Relaxed structures: IrCr2SbO8

A uniaxial stress strained IrCr2SbO8 along [001]. Positive strain is tensile. Indices refer to the conventional cell of the ordered crystal (Cmmm). The atoms and the rest of the lattice relaxed, so that the only stress is the imposed one.

IrCr2SbO8 (Cmmm), spin-polarized, relaxed in PBEsol (VASP):
{"group": "Cmmm", "cell": {"a": 6.343, "b": 6.403, "c": 6.118}, "sites": [["Cr", "4l", 0, 0.5, 0.2561], ["Ir", "2d", 0, 0, 0.5], ["O", "4g", 0.1871, 0.5, 0], ["O", "4h", 0.1901, 0.5, 0.5], ["O", "8n", 0, 0.2004, 0.2523], ["Sb", "2a", 0, 0, 0]]}

IrCr2SbO8 (Cmmm), -1.5% uniaxial strain along [001], spin-polarized, relaxed in r2SCAN (VASP) (doubtful):
{"group": "Cmmm", "cell": {"a": 6.393, "b": 6.488, "c": 6.049}, "sites": [["Cr", "4l", 0, 0.5, 0.2533], ["Ir", "2d", 0, 0, 0.5], ["O", "4g", 0.1921, 0.5, 0], ["O", "4h", 0.195, 0.5, 0.5], ["O", "8n", 0, 0.1982, 0.2501], ["Sb", "2a", 0, 0, 0]]}

IrCr2SbO8 (Cmmm), -1.5% uniaxial strain along [001], spin-polarized, relaxed in PBEsol (VASP):
{"group": "Cmmm", "cell": {"a": 6.368, "b": 6.441, "c": 6.026}, "sites": [["Cr", "4l", 0, 0.5, 0.2554], ["Ir", "2d", 0, 0, 0.5], ["O", "4g", 0.1879, 0.5, 0], ["O", "4h", 0.191, 0.5, 0.5], ["O", "8n", 0, 0.2017, 0.2516], ["Sb", "2a", 0, 0, 0]]}

IrCr2SbO8 (Cmmm), -0.75% uniaxial strain along [001], spin-polarized, relaxed in r2SCAN (VASP) (doubtful):
{"group": "Cmmm", "cell": {"a": 6.381, "b": 6.47, "c": 6.095}, "sites": [["Cr", "4l", 0, 0.5, 0.2535], ["Ir", "2d", 0, 0, 0.5], ["O", "4g", 0.1917, 0.5, 0], ["O", "4h", 0.1945, 0.5, 0.5], ["O", "8n", 0, 0.1976, 0.2504], ["Sb", "2a", 0, 0, 0]]}

IrCr2SbO8 (Cmmm), -0.75% uniaxial strain along [001], spin-polarized, relaxed in PBEsol (VASP):
{"group": "Cmmm", "cell": {"a": 6.355, "b": 6.423, "c": 6.072}, "sites": [["Cr", "4l", 0, 0.5, 0.2557], ["Ir", "2d", 0, 0, 0.5], ["O", "4g", 0.1875, 0.5, 0], ["O", "4h", 0.1905, 0.5, 0.5], ["O", "8n", 0, 0.201, 0.252], ["Sb", "2a", 0, 0, 0]]}

IrCr2SbO8 (Cmmm), +0.75% uniaxial strain along [001], spin-polarized, relaxed in r2SCAN (VASP) (doubtful):
{"group": "Cmmm", "cell": {"a": 6.356, "b": 6.436, "c": 6.187}, "sites": [["Cr", "4l", 0, 0.5, 0.254], ["Ir", "2d", 0, 0, 0.5], ["O", "4g", 0.1908, 0.5, 0], ["O", "4h", 0.1936, 0.5, 0.5], ["O", "8n", 0, 0.1965, 0.2509], ["Sb", "2a", 0, 0, 0]]}

IrCr2SbO8 (Cmmm), +0.75% uniaxial strain along [001], spin-polarized, relaxed in PBEsol (VASP):
{"group": "Cmmm", "cell": {"a": 6.331, "b": 6.385, "c": 6.163}, "sites": [["Cr", "4l", 0, 0.5, 0.2565], ["Ir", "2d", 0, 0, 0.5], ["O", "4g", 0.1867, 0.5, 0], ["O", "4h", 0.1897, 0.5, 0.5], ["O", "8n", 0, 0.1998, 0.2527], ["Sb", "2a", 0, 0, 0]]}

IrCr2SbO8 (Cmmm), +1.5% uniaxial strain along [001], spin-polarized, relaxed in r2SCAN (VASP) (doubtful):
{"group": "Cmmm", "cell": {"a": 6.343, "b": 6.42, "c": 6.233}, "sites": [["Cr", "4l", 0, 0.5, 0.2542], ["Ir", "2d", 0, 0, 0.5], ["O", "4g", 0.1905, 0.5, 0], ["O", "4h", 0.1931, 0.5, 0.5], ["O", "8n", 0, 0.1959, 0.2512], ["Sb", "2a", 0, 0, 0]]}

IrCr2SbO8 (Cmmm), +1.5% uniaxial strain along [001], spin-polarized, relaxed in PBEsol (VASP):
{"group": "Cmmm", "cell": {"a": 6.319, "b": 6.367, "c": 6.209}, "sites": [["Cr", "4l", 0, 0.5, 0.2569], ["Ir", "2d", 0, 0, 0.5], ["O", "4g", 0.1863, 0.5, 0], ["O", "4h", 0.1892, 0.5, 0.5], ["O", "8n", 0, 0.1993, 0.2531], ["Sb", "2a", 0, 0, 0]]}

IrCr2SbO8 (Cmmm), +1.5% uniaxial strain along [001], other dimensions held, spin-polarized, relaxed in r2SCAN (VASP) (doubtful):
{"group": "Cmmm", "cell": {"a": 6.368, "b": 6.453, "c": 6.233}, "sites": [["Cr", "4l", 0, 0.5, 0.2541], ["Ir", "2d", 0, 0, 0.5], ["O", "4g", 0.1907, 0.5, 0], ["O", "4h", 0.1935, 0.5, 0.5], ["O", "8n", 0, 0.1958, 0.2513], ["Sb", "2a", 0, 0, 0]]}

IrCr2SbO8 (Cmmm), +1.5% uniaxial strain along [001], other dimensions held, spin-polarized, relaxed in PBEsol (VASP):
{"group": "Cmmm", "cell": {"a": 6.343, "b": 6.403, "c": 6.209}, "sites": [["Cr", "4l", 0, 0.5, 0.2567], ["Ir", "2d", 0, 0, 0.5], ["O", "4g", 0.1864, 0.5, 0], ["O", "4h", 0.1895, 0.5, 0.5], ["O", "8n", 0, 0.1992, 0.2531], ["Sb", "2a", 0, 0, 0]]}
